Relaxed structures: Ag2Al

In Ag2Al, a fraction x of the Al atoms was replaced by Ga. Every composition used one cell of 18 atoms with 6 of these sites, and the atoms and the lattice relaxed.

Ag2Al (P-62m), relaxed in r2SCAN:
{"group": "P-62m", "cell": {"a": 7.726, "c": 2.864}, "sites": [["Ag", "3f", 0, 0.6323, 0], ["Ag", "3g", 0, 0.2998, 0.5], ["Al", "1a", 0, 0, 0], ["Al", "2d", "1/3", "2/3", 0.5]]}

Ag2Al (P-62m), relaxed in r2SCAN+rVV10:
{"group": "P-62m", "cell": {"a": 7.689, "c": 2.852}, "sites": [["Ag", "3f", 0, 0.6329, 0], ["Ag", "3g", 0, 0.3003, 0.5], ["Al", "1a", 0, 0, 0], ["Al", "2d", "1/3", "2/3", 0.5]]}

Ag2Al (P-62m), relaxed in HSE06:
{"group": "P-62m", "cell": {"a": 7.768, "c": 2.88}, "sites": [["Ag", "3f", 0, 0.6333, 0], ["Ag", "3g", 0, 0.3008, 0.5], ["Al", "1a", 0, 0, 0], ["Al", "2d", "1/3", "2/3", 0.5]]}

Ag12Al5Ga (P-62m), relaxed in PBEsol:
{"group": "P-62m", "cell": {"a": 7.642, "c": 5.73}, "sites": [["Ag", "3f", 0, 0.3677, 0], ["Ag", "3g", 0, 0.365, 0.5], ["Ag", "6i", 0, 0.6982, 0.2511], ["Al", "1b", 0, 0, 0.5], ["Al", "4h", "1/3", "2/3", 0.2496], ["Ga", "1a", 0, 0, 0]]}

Ag12Al5Ga (P-62m), relaxed in r2SCAN+rVV10:
{"group": "P-62m", "cell": {"a": 7.694, "c": 5.707}, "sites": [["Ag", "3f", 0, 0.6311, 0], ["Ag", "3g", 0, 0.6344, 0.5], ["Ag", "6i", 0, 0.3014, 0.251], ["Al", "1b", 0, 0, 0.5], ["Al", "4h", "1/3", "2/3", 0.2496], ["Ga", "1a", 0, 0, 0]]}

Ag12Al5Ga (P-62m), relaxed in HSE06:
{"group": "P-62m", "cell": {"a": 7.774, "c": 5.767}, "sites": [["Ag", "3f", 0, 0.6319, 0], ["Ag", "3g", 0, 0.6351, 0.5], ["Ag", "6i", 0, 0.3023, 0.2512], ["Al", "1b", 0, 0, 0.5], ["Al", "4h", "1/3", "2/3", 0.2499], ["Ga", "1a", 0, 0, 0]]}

Ag4AlGa (P321), relaxed in PBEsol (doubtful: the k-mesh, or the interpolation on it, may be too coarse):
{"group": "P321", "cell": {"a": 7.665, "c": 5.719}, "sites": [["Ag", "3e", 0, 0.366, 0], ["Ag", "3f", 0, 0.3629, 0.5], ["Ag", "6g", 0.0027, 0.6988, 0.7489], ["Al", "1b", 0, 0, 0.5], ["Al", "2d", "1/3", "2/3", 0.7499], ["Ga", "1a", 0, 0, 0], ["Ga", "2d", "1/3", "2/3", 0.2495]]}

Ag4AlGa (P321), relaxed in r2SCAN+rVV10 (doubtful: the k-mesh, or the interpolation on it, may be too coarse):
{"group": "P321", "cell": {"a": 7.72, "c": 5.696}, "sites": [["Ag", "3e", 0, 0.6327, 0], ["Ag", "3f", 0, 0.6367, 0.5], ["Ag", "6g", 0.0031, 0.3036, 0.251], ["Al", "1b", 0, 0, 0.5], ["Al", "2d", "1/3", "2/3", 0.2502], ["Ga", "1a", 0, 0, 0], ["Ga", "2d", "1/3", "2/3", 0.75]]}

Ag4AlGa (P321), relaxed in HSE06 (doubtful: the k-mesh, or the interpolation on it, may be too coarse):
{"group": "P321", "cell": {"a": 7.809, "c": 5.76}, "sites": [["Ag", "3e", 0, 0.6336, 0], ["Ag", "3f", 0, 0.6376, 0.5], ["Ag", "6g", 0.0037, 0.3047, 0.2511], ["Al", "1b", 0, 0, 0.5], ["Al", "2d", "1/3", "2/3", 0.2498], ["Ga", "1a", 0, 0, 0], ["Ga", "2d", "1/3", "2/3", 0.7492]]}

Ag12AlGa5 (P-62m), relaxed in PBEsol (doubtful: the k-mesh, or the interpolation on it, may be too coarse):
{"group": "P-62m", "cell": {"a": 7.628, "c": 5.802}, "sites": [["Ag", "3f", 0, 0.636, 0], ["Ag", "3g", 0, 0.6385, 0.5], ["Ag", "6i", 0, 0.3027, 0.2513], ["Al", "1b", 0, 0, 0.5], ["Ga", "1a", 0, 0, 0], ["Ga", "4h", "1/3", "2/3", 0.2491]]}

Ag12AlGa5 (P-62m), relaxed in r2SCAN+rVV10 (doubtful: the k-mesh, or the interpolation on it, may be too coarse):
{"group": "P-62m", "cell": {"a": 7.677, "c": 5.791}, "sites": [["Ag", "3f", 0, 0.635, 0], ["Ag", "3g", 0, 0.6381, 0.5], ["Ag", "6i", 0, 0.3023, 0.2513], ["Al", "1b", 0, 0, 0.5], ["Ga", "1a", 0, 0, 0], ["Ga", "4h", "1/3", "2/3", 0.2491]]}

Ag12AlGa5 (P-62m), relaxed in HSE06 (doubtful: the k-mesh, or the interpolation on it, may be too coarse):
{"group": "P-62m", "cell": {"a": 7.762, "c": 5.879}, "sites": [["Ag", "3f", 0, 0.6359, 0], ["Ag", "3g", 0, 0.6392, 0.5], ["Ag", "6i", 0, 0.3028, 0.2515], ["Al", "1b", 0, 0, 0.5], ["Ga", "1a", 0, 0, 0], ["Ga", "4h", "1/3", "2/3", 0.2493]]}

Ag2Ga (P-62m), relaxed in r2SCAN+rVV10 (doubtful: the k-mesh, or the interpolation on it, may be too coarse):
{"group": "P-62m", "cell": {"a": 7.672, "c": 2.905}, "sites": [["Ag", "3f", 0, 0.6365, 0], ["Ag", "3g", 0, 0.3035, 0.5], ["Ga", "1a", 0, 0, 0], ["Ga", "2d", "1/3", "2/3", 0.5]]}

Ag2Ga (P-62m), relaxed in HSE06 (doubtful: the k-mesh, or the interpolation on it, may be too coarse):
{"group": "P-62m", "cell": {"a": 7.764, "c": 2.947}, "sites": [["Ag", "3f", 0, 0.6377, 0], ["Ag", "3g", 0, 0.3044, 0.5], ["Ga", "1a", 0, 0, 0], ["Ga", "2d", "1/3", "2/3", 0.5]]}
